CaY2GaO (P4/mmm)

This crystal was built from CaY2AlO (P4/mmm) by replacing Al by Ga.

How was it computed?
We optimised the atoms and lattice with plane-wave r2SCAN in our DFT code, keeping the symmetry. We then ran the hybrid HSE06 (our DFT code) on the result. For comparison we relaxed it with PBEsol (our DFT code) and the machine-learned potential MACE-MPA-0.

Computing times, on virtual CPUs of a shared AMD EPYC server
Method | k-points | One run
r2SCAN (our DFT code) | 8×8×8 | 42 s on 1 CPU
r2SCAN (VASP) | 8×8×8 | not given
PBEsol (our DFT code) | 8×8×8 | 30 s on 1 CPU
r2SCAN-L (VASP) | 8×8×8 | not given
r2SCAN (our DFT code, second run) | 8×8×8 | 24 s on 1 CPU
HSE06 (our DFT code) | 7×7×7 | 65 s on 4 CPUs
HISS (our DFT code) | 7×7×7 | 69 s on 4 CPUs
MACE-MPA-0 | n/a | under 1 s on 1 CPU
One run is the wall time to compute the 5-atom cell from scratch, at fixed geometry with those k-points, plus any analysis of its bands, orbitals and charges, which differs between methods.

HSE06 tends to make a metal's bands too wide and its moments too large, so a GGA is often nearer to measurement. The density of states is a broadened average over interpolated bands, and can be 20% or more from the value at the Fermi level itself.

Where are the atoms?
The crystal is tetragonal (P4/mmm). Its primitive cell in POSCAR format:
CaY2GaO
1.0
4.7137 0 0
0 4.7137 0
0 0 4.6708
O Ga Ca Y
1 1 1 2
Direct
0 0 0.5
0.5 0.5 0
0 0 0
0 0.5 0.5
0.5 0 0.5

What does the calculation predict?
Property | Method and value
Formation energy (eV/atom) | r2SCAN gives −1.553, PBEsol gives −1.481, MACE-MPA-0 gives −1.464
Volume per atom (Å³) | r2SCAN gives 20.76, PBEsol gives 20.19, MACE-MPA-0 gives 21.15
Bulk modulus (GPa) | PBEsol gives 81, MACE-MPA-0 gives 74
Density of states at E_F (states/eV per atom) | r2SCAN gives 0.39, HSE06 gives 0.32, PBEsol gives 0.39
Shear modulus (GPa) | PBEsol gives 58, MACE-MPA-0 gives 47
Debye temperature from elasticity (K) | PBEsol gives 412, MACE-MPA-0 gives 376
Highest phonon at Γ (cm⁻¹) | PBEsol gives 433, MACE-MPA-0 gives 346

It has no band gap in r2SCAN, and the states at the Fermi level are mainly Y d. It has none in HSE06 or HISS either.

What is known of its stability?
At 0 K, PBEsol finds no imaginary vibration at the zone centre, though MACE-MPA-0 finds it unstable, with imaginary vibration in a supercell of 40 atoms (down to 57i cm⁻¹).